Relaxed structures: V3Mn2Al2

Films of V3Mn2Al2 with (10-11) faces were cut to different thicknesses. Each has the bulk's composition, and bare surfaces. Indices refer to the conventional cell of the ordered crystal (R-3m). The in-plane lattice was held at the bulk's, and all atoms relaxed.

The (10-11) surface of V3Mn2Al2 (R-3m), 3.5 Å film, spin-polarized, relaxed in PBEsol:
7
Lattice="6.3325 0 0 -1.3584 3.9191 0 0 0 15.9802" pbc="T T F"
Al 1.945 0.674 6.676
Mn 4.405 3.722 6.71
V 4.18 1.449 7.984
V 0 2.195 7.99
V 2.152 2.941 7.997
Mn 1.928 0.668 9.27
Al 4.388 3.716 9.304

The (10-11) surface of V3Mn2Al2 (R-3m), 3.5 Å film, spin-polarized, relaxed in r2SCAN (doubtful):
7
Lattice="6.5846 0.0484 0 -1.3826 3.9888 0 0 0 15.9802" pbc="T T F"
Al 2.087 0.723 6.702
Mn 4.732 3.874 6.682
V 2.409 3.069 7.949
V 4.209 1.459 8.032
V 0.017 2.24 7.99
Mn 1.886 0.654 9.299
Al 4.531 3.805 9.279

The (10-11) surface of V3Mn2Al2 (R-3m), 7.0 Å film, spin-polarized, relaxed in PBEsol:
14
Lattice="6.3325 0 0 -1.3584 3.9191 0 0 0 19.4996" pbc="T T F"
Al 1.871 0.648 6.544
Mn 4.523 3.763 7.06
V 2.375 3.018 7.422
V 0.031 2.206 8.103
V 3.843 1.332 8.406
Mn 1.697 0.588 9.014
Al 4.37 3.71 9.512
Al 1.963 2.875 9.988
Mn -0.338 2.078 10.486
V 3.848 1.334 11.093
V 1.328 0.46 11.396
V 3.958 3.567 12.077
Mn 1.809 2.822 12.44
Al -0.512 2.017 12.956

The (10-11) surface of V3Mn2Al2 (R-3m), 7.0 Å film, spin-polarized, relaxed in r2SCAN (doubtful):
14
Lattice="6.5846 0.0484 0 -1.3826 3.9888 0 0 0 19.4996" pbc="T T F"
Al 2.07 0.718 6.514
Mn 4.85 3.915 6.876
V 2.45 3.083 7.461
V 0.106 2.271 7.926
V 4.088 1.417 8.293
Mn 1.774 0.615 9.03
Al 4.543 3.809 9.463
Al 2.092 2.959 10.037
Mn -0.341 2.116 10.469
V 3.93 1.362 11.207
V 1.327 0.46 11.574
V 4.185 3.684 12.039
Mn 1.785 2.853 12.623
Al -0.637 2.013 12.985

The (10-11) surface of V3Mn2Al2 (R-3m), 10.6 Å film, spin-polarized, relaxed in PBEsol:
21
Lattice="6.3325 0 0 -1.3584 3.9191 0 0 0 23.0191" pbc="T T F"
Al 1.83 0.634 6.527
Mn 4.493 3.752 7.074
V 2.32 2.999 7.405
V 0.042 2.209 8.132
V 3.821 1.325 8.408
Mn 1.71 0.593 9.005
Al 4.386 3.715 9.537
Al 1.929 2.864 10.045
Mn -0.341 2.077 10.491
V 3.853 1.335 10.949
V 1.358 0.471 11.51
V 3.838 3.525 12.07
Mn 1.7 2.784 12.528
Al -0.571 1.997 12.974
Al 3.305 1.146 13.482
Mn 1.007 0.349 14.014
V 3.87 3.536 14.612
V 1.317 2.651 14.887
V 5.371 1.862 15.614
Mn 3.198 1.109 15.945
Al 0.886 0.307 16.493

The (10-11) surface of V3Mn2Al2 (R-3m), 10.6 Å film, spin-polarized, relaxed in r2SCAN (doubtful):
21
Lattice="6.5846 0.0484 0 -1.3826 3.9888 0 0 0 23.0191" pbc="T T F"
Al 2.07 0.717 6.426
Mn 4.865 3.92 6.871
V 2.437 3.079 7.372
V 0.101 2.269 7.95
V 4.081 1.414 8.31
Mn 1.775 0.615 8.955
Al 4.562 3.815 9.473
Al 2.093 2.96 9.983
Mn -0.303 2.129 10.492
V 3.987 1.382 10.977
V 1.416 0.491 11.51
V 4.047 3.637 12.042
Mn 1.752 2.841 12.527
Al -0.644 2.011 13.036
Al 3.472 1.204 13.546
Mn 1.058 0.367 14.064
V 3.954 3.604 14.709
V 1.349 2.702 15.069
V 5.597 1.94 15.647
Mn 3.169 1.098 16.148
Al 0.762 0.264 16.593
